Relaxed structures: Th2N2Se

Films of Th2N2Se with (11-20) faces were cut to different thicknesses. Each has the bulk's composition, and bare surfaces. The in-plane lattice was held at the bulk's, and all atoms relaxed.

Th2N2Se (P-3m1), relaxed in HSE06:
{"group": "P-3m1", "cell": {"a": 4.025, "c": 7.165}, "sites": [["N", "2d", "1/3", "2/3", 0.626], ["Se", "1a", 0, 0, 0], ["Th", "2d", "1/3", "2/3", 0.2972]]}

The (11-20) surface of Th2N2Se (P-3m1), 4.0 Å film, relaxed in HSE06:
10
Lattice="7.1632 0 0 0 6.9712 0 0 0 15.0014" pbc="T T F"
Se 0 3.486 6.378
N 2.73 1.077 6.648
N 4.434 5.894 6.648
Th 5.022 1.106 6.71
Th 2.141 5.865 6.71
Th 2.141 2.379 8.291
Th 5.022 4.592 8.291
N 4.434 2.408 8.354
N 2.73 4.563 8.354
Se 0 0 8.623

The (11-20) surface of Th2N2Se (P-3m1), 4.0 Å film, relaxed in PBEsol:
10
Lattice="7.0999 0 0 0 6.9332 0 0 0 15.0014" pbc="T T F"
Se 0 3.467 6.417
N 2.702 1.072 6.646
N 4.398 5.862 6.646
Th 4.989 1.107 6.696
Th 2.111 5.827 6.696
Th 2.111 2.36 8.305
Th 4.989 4.573 8.305
N 4.398 2.395 8.356
N 2.702 4.538 8.356
Se 0 0 8.585

The (11-20) surface of Th2N2Se (P-3m1), 4.0 Å film, relaxed in r2SCAN:
10
Lattice="7.1936 0 0 0 6.998 0 0 0 15.0014" pbc="T T F"
Se 0 3.499 6.386
N 2.742 1.079 6.65
N 4.452 5.919 6.65
Th 5.048 1.109 6.704
Th 2.146 5.889 6.704
Th 2.146 2.39 8.298
Th 5.048 4.608 8.298
N 4.452 2.42 8.352
N 2.742 4.578 8.352
Se 0 0 8.615

The (11-20) surface of Th2N2Se (P-3m1), 6.0 Å film, relaxed in HSE06:
15
Lattice="7.1632 0 0 0 6.9712 0 0 0 17.0029" pbc="T T F"
Se 0 3.486 6.345
Th 4.923 1.13 6.612
Th 2.24 5.841 6.612
N 2.713 1.048 6.675
N 4.45 5.923 6.675
Se 0 0 8.501
Th 2.012 2.329 8.501
N 4.514 2.294 8.501
Th 5.151 4.642 8.501
N 2.649 4.677 8.501
N 2.713 1.048 10.328
N 4.45 5.923 10.328
Th 4.923 1.13 10.391
Th 2.24 5.841 10.391
Se 0 3.486 10.657

The (11-20) surface of Th2N2Se (P-3m1), 6.0 Å film, relaxed in PBEsol:
15
Lattice="7.0999 0 0 0 6.9332 0 0 0 17.0029" pbc="T T F"
Se 0 3.467 6.381
Th 4.901 1.127 6.615
Th 2.199 5.806 6.615
N 2.688 1.045 6.679
N 4.412 5.889 6.679
Se 0 0 8.501
Th 1.988 2.318 8.501
N 4.481 2.281 8.501
Th 5.112 4.616 8.501
N 2.619 4.652 8.501
N 2.688 1.045 10.324
N 4.412 5.889 10.324
Th 4.901 1.127 10.388
Th 2.199 5.806 10.388
Se 0 3.467 10.622

The (11-20) surface of Th2N2Se (P-3m1), 6.0 Å film, relaxed in r2SCAN:
15
Lattice="7.1936 0 0 0 6.998 0 0 0 17.0029" pbc="T T F"
Se 0 3.499 6.347
Th 4.949 1.135 6.604
Th 2.244 5.863 6.604
N 2.728 1.05 6.674
N 4.466 5.948 6.674
Se 0 0 8.501
Th 2.015 2.34 8.501
N 4.539 2.302 8.501
N 2.655 4.696 8.501
Th 5.178 4.658 8.501
N 2.728 1.05 10.329
N 4.466 5.948 10.329
Th 4.949 1.135 10.399
Th 2.244 5.863 10.399
Se 0 3.499 10.656

The (11-20) surface of Th2N2Se (P-3m1), 8.0 Å film, relaxed in HSE06:
20
Lattice="7.1632 0 0 0 6.9712 0 0 0 19.0043" pbc="T T F"
Se 0 3.486 6.354
Th 4.956 1.128 6.639
Th 2.207 5.843 6.639
N 2.735 1.06 6.666
N 4.428 5.912 6.666
Th 2.084 2.338 8.43
Th 5.079 4.633 8.43
Se 0 0 8.451
N 4.514 2.305 8.5
N 2.649 4.666 8.5
N 2.649 1.181 10.504
N 4.514 5.791 10.504
Th 5.079 1.148 10.575
Se 0 3.486 10.554
Th 2.084 5.824 10.575
N 4.428 2.426 12.338
N 2.735 4.545 12.338
Th 2.207 2.358 12.366
Th 4.956 4.614 12.366
Se 0 0 12.65

The (11-20) surface of Th2N2Se (P-3m1), 8.0 Å film, relaxed in PBEsol:
20
Lattice="7.0999 0 0 0 6.9332 0 0 0 19.0043" pbc="T T F"
Se 0 3.467 6.401
Th 4.929 1.126 6.643
Th 2.171 5.808 6.643
N 2.708 1.053 6.674
N 4.392 5.88 6.674
Th 2.054 2.325 8.441
Th 5.046 4.608 8.441
Se 0 0 8.456
N 4.477 2.291 8.507
N 2.623 4.642 8.507
N 2.623 1.176 10.497
Se 0 3.467 10.548
N 4.477 5.758 10.497
Th 5.046 1.142 10.563
Th 2.054 5.792 10.563
N 4.392 2.413 12.33
N 2.708 4.52 12.33
Th 2.171 2.341 12.361
Th 4.929 4.592 12.361
Se 0 0 12.603

The (11-20) surface of Th2N2Se (P-3m1), 8.0 Å film, relaxed in r2SCAN:
20
Lattice="7.1936 0 0 0 6.998 0 0 0 19.0043" pbc="T T F"
Se 0 3.499 6.353
Th 4.982 1.133 6.627
Th 2.212 5.865 6.627
N 2.749 1.061 6.661
N 4.445 5.937 6.661
Se 0 0 8.444
Th 2.088 2.349 8.426
Th 5.105 4.649 8.426
N 4.534 2.314 8.496
N 2.659 4.684 8.496
N 2.659 1.185 10.509
N 4.534 5.813 10.509
Th 5.105 1.15 10.578
Se 0 3.499 10.56
Th 2.088 5.848 10.578
N 4.445 2.438 12.343
N 2.749 4.56 12.343
Th 2.212 2.366 12.378
Th 4.982 4.632 12.378
Se 0 0 12.652
